Pd4AgGa (Cmmm)

This crystal was modelled from Au4AgIn (Cmmm) by replacing In by Ga, then replacing Au by Pd.

Method
r2SCAN: meta-GGA DFT (our DFT code), gave the structure
HSE06: hybrid DFT (our DFT code), relaxed for itself
PBEsol: plane-wave DFT (our DFT code), relaxed for itself
MACE-MPA-0: machine-learned potential, relaxed for itself

Computing times, on virtual CPUs of a shared AMD EPYC server
Method | k-points | One run
r2SCAN (our DFT code) | 9×9×8 | 74 s on 1 CPU
r2SCAN (GPAW) | 9×9×8 | not given
PBEsol (our DFT code) | 9×9×8 | 47 s on 1 CPU
r2SCAN+rVV10 (our DFT code) | 9×9×8 | 97 s on 2 CPUs
HSE06 (our DFT code) | 7×7×7 | 53 s on 4 CPUs
MACE-MPA-0 | n/a | under 1 s on 1 CPU
One run is the wall time to compute the 6-atom cell from scratch, at fixed geometry with those k-points, plus any analysis of its bands, orbitals and charges, which differs between methods.

The cell's proportions changed by 37% as it relaxed. HSE06 tends to make a metal's bands too wide and its moments too large, so a GGA is often nearer to measurement. The density of states is a broadened average over interpolated bands, and can be 20% or more from the value at the Fermi level itself.

Structure
data_Pd4AgGa
_symmetry_space_group_name_H-M 'Cmmm'
_symmetry_Int_Tables_number 65
_cell_length_a 4.154
_cell_length_b 10.583
_cell_length_c 4.122
_cell_angle_alpha 90
_cell_angle_beta 90
_cell_angle_gamma 90
loop_
_atom_site_label
_atom_site_fract_x
_atom_site_fract_y
_atom_site_fract_z
Ag1 0 0 0
Ga1 0 0.5 0.5
Pd1 0 0.3394 0
Pd2 0 0.1617 0.5

Properties
Property | r2SCAN | HSE06 | PBEsol | MACE-MPA-0
Formation energy (eV/atom) | −0.304 | −0.416 | −0.302 | −0.298
Volume per atom (Å³) | 15.10 | 15.21 | 14.74 | 15.57
Bulk modulus (GPa) | n/a | 150 | 177 | 143
Density of states at E_F (states/eV per atom) | 0.33 | 0.27 | 0.39 | n/a
Shear modulus (GPa) | n/a | 37 | 44 | 44
Debye temperature from elasticity (K) | n/a | 249 | 271 | 271
Highest phonon at Γ (cm⁻¹) | n/a | 221 | 222 | 196

It has no band gap in r2SCAN. It has none in HSE06 either.

Stability
At 0 K, PBEsol finds no imaginary vibration at the zone centre.